Trigonal Fe2Zn4GeSi from first principles

The starting structure is that of Li2ZnSi (P-3m1), with Zn replaced by Fe, the Si on one of its sites replaced by Ge, and Li replaced by Zn.

Method
VASP relaxed the atoms and the lattice in PBE, with PBE PAW potentials (Si, Fe_pv, Zn, Ge_d), a 520 eV cutoff, Gaussian smearing of 0.1 eV and 8×8×2 k-points along the computed cell's own vectors. The spins are collinear and spin–orbit coupling is left out, so no moment has an orbital part. An atom's moment is the part within a sphere round it, so the atoms' moments needn't add up to the cell's. In a test, such moments on V to Ni lay typically 0.2 to 0.4 μB from measured ordered moments. In a test, a search of spin orders like the one below ended with antiparallel spins for three in four known antiferromagnets, and with parallel ones for seven in eight ferromagnets.

Computing times, on virtual CPUs of a shared Intel Xeon server
Method | k-points | Work | Runs | Total CPU time
PBE (VASP) | 8×8×2 | 1 cell of 16 atoms, relaxed | 7 | 4.3 h
A total includes any relaxation, mostly from another method's geometry, and further runs for band edges, spin states, other properties or references, whose cells and meshes can differ.

A machine-learned potential finds that the relaxed structure, once disturbed, distorts and gains about 98 meV per atom or more. The PBE formation energy is against the pure elements, each relaxed by the same method, and has no fitted corrections. In a test on known compounds, such values lay typically 0.05 eV per atom from measured enthalpies, and over 0.18 in one case of ten.

Results
Property | Method and value
Net spin moment of the 16-atom cell | PBE gives 1.28 μB
Formation energy | PBE gives 0.159 eV/atom
Volume | PBE gives 14.69 Å³ per atom

In PBE the state given has antiparallel spins that don't cancel, and no gap or one of under 0.1 eV. Its spins started with sizes of 3 μB on Fe. The crystal was first relaxed from a start with parallel spins, and two other patterns of signs were then tried at that geometry. The lower lay 11 meV per atom of Fe below the first state, so it was relaxed in its turn and is the one given. The first had parallel spins, with a net moment of 7.63 μB for this cell. An order that wasn't tried may lie lower. The relaxation kept the symmetry of the atoms and their starting spins. Any distortions of under 0.02 Å were then averaged out.

As the formation energy is positive, the crystal is unstable against its elements in this method.

Structure
The crystal is trigonal, P-3m1 (No. 164), with a = 4.050 Å, c = 16.551 Å. These and the sites are of the conventional cell, and the computed one has 16 atoms.

Element | Site | Position | Spin moment in PBE (μB)
Si | 2d | 2/3, 1/3, 0.1326 | 0.03
Fe | 2c | 0, 0, 0.0904 | −1.67
Fe | 2c | 0, 0, 0.4199 | 2.26
Zn | 2d | 1/3, 2/3, 0.1914 | 0.02
Zn | 2d | 2/3, 1/3, 0.4797 | −0.04
Zn | 2d | 2/3, 1/3, 0.2914 | 0.00
Zn | 2d | 1/3, 2/3, 0.0241 | 0.03
Ge | 2d | 1/3, 2/3, 0.3555 | −0.03